Computed properties of AgHfNbC (P2/m)

AgHfNbC was modelled from MgHf2C (R-3m) by making a 1 + 1 superlattice of Hf and Nb (11-20) planes (on the ordered crystal's own axes), then replacing Mg by Ag.

The geometry is from r2SCAN (our DFT code, 500 eV cutoff) under symmetry constraints. Single-point runs followed with optB88-vdW (VASP). Values from PBEsol (our DFT code) and the machine-learned potential MACE-MPA-0 follow a separate relaxation.

Computing times, on virtual CPUs of a shared AMD EPYC server
Method | k-points | One run
r2SCAN (our DFT code) | 11×7×5 | 95 s on 1 CPU
PBEsol (our DFT code) | 11×7×5 | 58 s on 1 CPU
optB88-vdW (VASP) | 11×7×5 | not given
r2SCAN+SOC (our DFT code) | 11×7×5 | 2.2 min on 2 CPUs
MACE-MPA-0 | n/a | under 1 s on 1 CPU
One run is the wall time to compute the 8-atom cell from scratch, at fixed geometry with those k-points, plus any analysis of its bands, orbitals and charges, which differs between methods.

The formation energy's elemental references include diamond-cubic C. The density of states is a broadened average over interpolated bands, and can be 20% or more from the value at the Fermi level itself.

Property | r2SCAN | PBEsol | MACE-MPA-0 | optB88-vdW
Formation energy (eV/atom) | −0.452 | −0.425 | −0.411 | n/a
Volume per atom (Å³) | 15.91 | 15.49 | 16.05 | n/a
Bulk modulus (GPa) | 149 | 156 | 119 | n/a
Density of states at E_F (states/eV per atom) | 0.27 | 0.36 | n/a | 0.34
Shear modulus (GPa) | 89 | 89 | 54 | n/a
Debye temperature from elasticity (K) | 388 | 386 | 305 | n/a
Highest phonon at Γ (cm⁻¹) | n/a | 661 | 508 | n/a

It has no band gap in r2SCAN, and the states at the Fermi level are mainly Nb d and Hf d.

At 0 K, PBEsol finds no imaginary vibration at the zone centre.

The crystal is monoclinic (P2/m). Its primitive cell in extended XYZ format, in Å:
8
Lattice="0 0 -3.2144 1.3072 -5.3648 0 -7.4049 0.097 0" pbc="T T T"
C -3.049 -2.634 0
C -3.702 0.048 -1.607
Ag 0 0 0
Ag 0.654 -2.682 -1.607
Nb -4.606 -1.117 0
Nb -1.492 -4.151 0
Hf -4.087 -3.832 -1.607
Hf -2.011 -1.436 -1.607